Relaxed structures: Mn5Ga2Si

In Mn5Ga2Si, every Si atom was replaced by Ge, Sn or Pb. Each began in the structure of Mn5Ga2Si, and the atoms and the lattice relaxed within its symmetry.

Mn5Ga2Ge (I-4m2), spin-polarized, not the ground state, relaxed in r2SCAN:
{"group": "I-4m2", "cell": {"a": 3.907, "c": 14.668}, "sites": [["Ga", "4e", 0, 0, 0.2466], ["Ge", "2b", 0, 0, 0.5], ["Mn", "2a", 0, 0, 0], ["Mn", "4f", 0, 0.5, 0.1299], ["Mn", "4f", 0, 0.5, 0.623]]}

Mn5Ga2Ge (I-4m2), spin-polarized, not the ground state, relaxed in HSE06:
{"group": "I-4m2", "cell": {"a": 4.096, "c": 15.782}, "sites": [["Ga", "4e", 0, 0, 0.2464], ["Ge", "2b", 0, 0, 0.5], ["Mn", "2a", 0, 0, 0], ["Mn", "4f", 0, 0.5, 0.1295], ["Mn", "4f", 0, 0.5, 0.6278]]}

Mn5Ga2Sn (I-4m2), spin-polarized, not the ground state, relaxed in HSE06:
{"group": "I-4m2", "cell": {"a": 4.221, "c": 15.862}, "sites": [["Ga", "4e", 0, 0, 0.2465], ["Mn", "2a", 0, 0, 0], ["Mn", "4f", 0, 0.5, 0.1349], ["Mn", "4f", 0, 0.5, 0.6347], ["Sn", "2b", 0, 0, 0.5]]}

Mn5Ga2Pb (I-4m2), spin-polarized, not the ground state, relaxed in r2SCAN:
{"group": "I-4m2", "cell": {"a": 4.133, "c": 15.326}, "sites": [["Ga", "4e", 0, 0, 0.2482], ["Mn", "2a", 0, 0, 0], ["Mn", "4f", 0, 0.5, 0.139], ["Mn", "4f", 0, 0.5, 0.6369], ["Pb", "2b", 0, 0, 0.5]]}

Mn5Ga2Pb (I-4m2), spin-polarized, not the ground state, relaxed in HSE06:
{"group": "I-4m2", "cell": {"a": 4.305, "c": 15.821}, "sites": [["Ga", "4e", 0, 0, 0.2469], ["Mn", "2a", 0, 0, 0], ["Mn", "4f", 0, 0.5, 0.1396], ["Mn", "4f", 0, 0.5, 0.6381], ["Pb", "2b", 0, 0, 0.5]]}
